Crystal record: Ba3Fe2ZnO9 (P-3m1)

This crystal was modelled from Ba3Ru2ZnO9 (P-3m1) by replacing Ru by Fe.

How was it computed?
VASP relaxed the cell in r2SCAN, with PBE PAW potentials (O, Fe, Zn, Ba_sv_GW), a 520 eV cutoff, Gaussian smearing of 0.1 eV. A copy was also relaxed with PBEsol (GPAW) and the machine-learned potential SevenNet-0.

Computing times, on virtual CPUs of a shared Intel Xeon server
Method | k-points | One run
r2SCAN (VASP) | 7×7×5 | not given
r2SCAN (GPAW) | 7×7×5 | 18 min on 8 CPUs
PBEsol (GPAW) | 7×7×5 | 7.8 min on 8 CPUs
HSE06 (VASP) | 4×4×3 | not given
SevenNet-0 | n/a | under 1 s on 1 CPU
PBEsol+DMFT (w2dynamics) | 8×8×6 | not given
One run is the wall time to compute the 15-atom cell from scratch, at fixed geometry with those k-points, plus any analysis of its bands, orbitals and charges, which differs between methods. DMFT's k-points and times are for primitive cells, which can have fewer atoms, and one run covers its bands and all the iterations of its loop.

r2SCAN tends to overstate a metal's moments. The density of states is a broadened average over interpolated bands, and can be 20% or more from the value at the Fermi level itself. Bulk Ba3Fe2ZnO9 was computed with parallel spins. At its relaxed geometry under PBEsol, one antiparallel start ends within 15 meV per magnetic atom, so the true order is left open.

Where are the atoms?
The crystal is trigonal, P-3m1 (No. 164), with a = 5.585 Å, c = 6.866 Å. Its sites are O 3e (0, 1/2, 0), 6i (0.3521, 0.1760, 0.320); Zn 1b (0, 0, 1/2); Fe 2d (2/3, 1/3, 0.172); Ba 1a (0, 0, 0), 2d (1/3, 2/3, 0.330).

What does the calculation predict?
Property | r2SCAN | PBEsol | SevenNet-0
Formation energy (eV/atom) | −2.120 | −1.915 | n/a
Spin moment per atom (μB) | 0.42 | 0.41 | n/a
Volume per atom (Å³) | 12.37 | 12.19 | 13.25
Bulk modulus (GPa) | n/a | n/a | 117
Density of states within 0.4 eV of E_F (states/eV per atom) | 0.27 | 0.32 | n/a

It has no band gap in r2SCAN, and the states at the Fermi level are mainly O p. Dynamical mean-field theory (PBEsol+DMFT in w2dynamics; U = 7.2 eV and J = 0.82 eV on Fe d; a static U of 8 eV on O p) describes the paramagnet at 600 K. Such results depend on U and J, and a gap is typically 0.6 eV off. The paramagnet is an insulator, whose states are 14% Fe d just below the gap and 50% just above. It has a gap of about 0.9 eV and unscreened d moments of up to 3.0 μB.

What is known of its stability?
At 0 K, SevenNet-0 finds it unstable, with imaginary vibration at the zone centre (down to 148i cm⁻¹).